Relaxed structures: BaCaBiF

In BaCaBiF, every Ca atom was replaced by Zn or Sr. Each began in the structure of BaCaBiF, and the atoms and the lattice relaxed within its symmetry.

BaCaBiF (P4/nmm), relaxed in LDA (VASP):
{"group": "P4/nmm", "origin": 2, "cell": {"a": 4.867, "c": 9.505}, "sites": [["Ba", "2c", 0.25, 0.25, 0.6104], ["Bi", "2c", 0.25, 0.25, 0.2049], ["Ca", "2a", 0.25, 0.75, 0], ["F", "2b", 0.25, 0.75, 0.5]]}

BaCaBiF (P4/nmm), relaxed in r2SCAN+D3(BJ) (our DFT code):
{"group": "P4/nmm", "origin": 2, "cell": {"a": 4.965, "c": 9.736}, "sites": [["Ba", "2c", 0.25, 0.25, 0.6117], ["Bi", "2c", 0.25, 0.25, 0.2011], ["Ca", "2a", 0.25, 0.75, 0], ["F", "2b", 0.25, 0.75, 0.5]]}

BaCaBiF (P4/nmm), relaxed in SCAN+rVV10 (VASP):
{"group": "P4/nmm", "origin": 2, "cell": {"a": 4.964, "c": 9.707}, "sites": [["Ba", "2c", 0.25, 0.25, 0.6106], ["Bi", "2c", 0.25, 0.25, 0.2022], ["Ca", "2a", 0.25, 0.75, 0], ["F", "2b", 0.25, 0.75, 0.5]]}

BaCaBiF (P4/nmm), relaxed in PBEsol+D3 (SIESTA):
{"group": "P4/nmm", "origin": 2, "cell": {"a": 4.876, "c": 9.641}, "sites": [["Ba", "2c", 0.25, 0.25, 0.6132], ["Bi", "2c", 0.25, 0.25, 0.2049], ["Ca", "2a", 0.25, 0.75, 0], ["F", "2b", 0.25, 0.75, 0.5]]}

BaZnBiF (P4/nmm), relaxed in r2SCAN (our DFT code):
{"group": "P4/nmm", "origin": 2, "cell": {"a": 4.546, "c": 9.713}, "sites": [["Ba", "2c", 0.25, 0.25, 0.6452], ["Bi", "2c", 0.25, 0.25, 0.1727], ["F", "2b", 0.25, 0.75, 0.5], ["Zn", "2a", 0.25, 0.75, 0]]}

BaZnBiF (P4/nmm), relaxed in PBEsol (our DFT code):
{"group": "P4/nmm", "origin": 2, "cell": {"a": 4.504, "c": 9.527}, "sites": [["Ba", "2c", 0.25, 0.25, 0.6464], ["Bi", "2c", 0.25, 0.25, 0.1762], ["F", "2b", 0.25, 0.75, 0.5], ["Zn", "2a", 0.25, 0.75, 0]]}

BaZnBiF (P4/nmm), relaxed in LDA (VASP):
{"group": "P4/nmm", "origin": 2, "cell": {"a": 4.461, "c": 9.301}, "sites": [["Ba", "2c", 0.25, 0.25, 0.6461], ["Bi", "2c", 0.25, 0.25, 0.1782], ["F", "2b", 0.25, 0.75, 0.5], ["Zn", "2a", 0.25, 0.75, 0]]}

BaZnBiF (P4/nmm), relaxed in r2SCAN+D3(BJ) (our DFT code):
{"group": "P4/nmm", "origin": 2, "cell": {"a": 4.525, "c": 9.598}, "sites": [["Ba", "2c", 0.25, 0.25, 0.6462], ["Bi", "2c", 0.25, 0.25, 0.1743], ["F", "2b", 0.25, 0.75, 0.5], ["Zn", "2a", 0.25, 0.75, 0]]}

BaZnBiF (P4/nmm), relaxed in SCAN+rVV10 (VASP):
{"group": "P4/nmm", "origin": 2, "cell": {"a": 4.517, "c": 9.537}, "sites": [["Ba", "2c", 0.25, 0.25, 0.6467], ["Bi", "2c", 0.25, 0.25, 0.1729], ["F", "2b", 0.25, 0.75, 0.5], ["Zn", "2a", 0.25, 0.75, 0]]}

BaZnBiF (P4/nmm), relaxed in PBEsol+D3 (SIESTA):
{"group": "P4/nmm", "origin": 2, "cell": {"a": 4.477, "c": 9.296}, "sites": [["Ba", "2c", 0.25, 0.25, 0.6476], ["Bi", "2c", 0.25, 0.25, 0.1799], ["F", "2b", 0.25, 0.75, 0.5], ["Zn", "2a", 0.25, 0.75, 0]]}

BaSrBiF (P4/nmm), relaxed in PBEsol (our DFT code):
{"group": "P4/nmm", "origin": 2, "cell": {"a": 5.081, "c": 9.821}, "sites": [["Ba", "2c", 0.25, 0.25, 0.599], ["Bi", "2c", 0.25, 0.25, 0.2147], ["F", "2b", 0.25, 0.75, 0.5], ["Sr", "2a", 0.25, 0.75, 0]]}

BaSrBiF (P4/nmm), relaxed in LDA (VASP):
{"group": "P4/nmm", "origin": 2, "cell": {"a": 5.0, "c": 9.68}, "sites": [["Ba", "2c", 0.25, 0.25, 0.5991], ["Bi", "2c", 0.25, 0.25, 0.2169], ["F", "2b", 0.25, 0.75, 0.5], ["Sr", "2a", 0.25, 0.75, 0]]}

BaSrBiF (P4/nmm), relaxed in r2SCAN+D3(BJ) (our DFT code):
{"group": "P4/nmm", "origin": 2, "cell": {"a": 5.127, "c": 9.866}, "sites": [["Ba", "2c", 0.25, 0.25, 0.5986], ["Bi", "2c", 0.25, 0.25, 0.2128], ["F", "2b", 0.25, 0.75, 0.5], ["Sr", "2a", 0.25, 0.75, 0]]}

BaSrBiF (P4/nmm), relaxed in SCAN+rVV10 (VASP):
{"group": "P4/nmm", "origin": 2, "cell": {"a": 5.11, "c": 9.845}, "sites": [["Ba", "2c", 0.25, 0.25, 0.5995], ["Bi", "2c", 0.25, 0.25, 0.2136], ["F", "2b", 0.25, 0.75, 0.5], ["Sr", "2a", 0.25, 0.75, 0]]}

BaSrBiF (P4/nmm), relaxed in PBEsol+D3 (SIESTA):
{"group": "P4/nmm", "origin": 2, "cell": {"a": 5.008, "c": 9.768}, "sites": [["Ba", "2c", 0.25, 0.25, 0.602], ["Bi", "2c", 0.25, 0.25, 0.217], ["F", "2b", 0.25, 0.75, 0.5], ["Sr", "2a", 0.25, 0.75, 0]]}

BaSrBiF (P4/nmm), held on the lattice of BaCaBiF, relaxed in r2SCAN (our DFT code):
{"group": "P4/nmm", "origin": 2, "cell": {"a": 4.994, "c": 9.819}, "sites": [["Ba", "2c", 0.25, 0.25, 0.6047], ["Bi", "2c", 0.25, 0.25, 0.2161], ["F", "2b", 0.25, 0.75, 0.5], ["Sr", "2a", 0.25, 0.75, 0]]}

BaSrBiF (P4/nmm), held on the lattice of BaCaBiF, relaxed in PBEsol (our DFT code):
{"group": "P4/nmm", "origin": 2, "cell": {"a": 4.931, "c": 9.691}, "sites": [["Ba", "2c", 0.25, 0.25, 0.6058], ["Bi", "2c", 0.25, 0.25, 0.2191], ["F", "2b", 0.25, 0.75, 0.5], ["Sr", "2a", 0.25, 0.75, 0]]}

BaSrBiF (P4/nmm), held on the lattice of BaCaBiF, relaxed in LDA (VASP):
{"group": "P4/nmm", "origin": 2, "cell": {"a": 4.867, "c": 9.504}, "sites": [["Ba", "2c", 0.25, 0.25, 0.6056], ["Bi", "2c", 0.25, 0.25, 0.2214], ["F", "2b", 0.25, 0.75, 0.5], ["Sr", "2a", 0.25, 0.75, 0]]}

BaSrBiF (P4/nmm), held on the lattice of BaCaBiF, relaxed in r2SCAN+D3(BJ) (our DFT code):
{"group": "P4/nmm", "origin": 2, "cell": {"a": 4.966, "c": 9.736}, "sites": [["Ba", "2c", 0.25, 0.25, 0.6058], ["Bi", "2c", 0.25, 0.25, 0.2173], ["F", "2b", 0.25, 0.75, 0.5], ["Sr", "2a", 0.25, 0.75, 0]]}

BaSrBiF (P4/nmm), held on the lattice of BaCaBiF, relaxed in SCAN+rVV10 (VASP):
{"group": "P4/nmm", "origin": 2, "cell": {"a": 4.964, "c": 9.709}, "sites": [["Ba", "2c", 0.25, 0.25, 0.6054], ["Bi", "2c", 0.25, 0.25, 0.2179], ["F", "2b", 0.25, 0.75, 0.5], ["Sr", "2a", 0.25, 0.75, 0]]}

BaSrBiF (P4/nmm), held on the lattice of BaCaBiF, relaxed in PBEsol+D3 (SIESTA):
{"group": "P4/nmm", "origin": 2, "cell": {"a": 4.875, "c": 9.643}, "sites": [["Ba", "2c", 0.25, 0.25, 0.6079], ["Bi", "2c", 0.25, 0.25, 0.221], ["F", "2b", 0.25, 0.75, 0.5], ["Sr", "2a", 0.25, 0.75, 0]]}
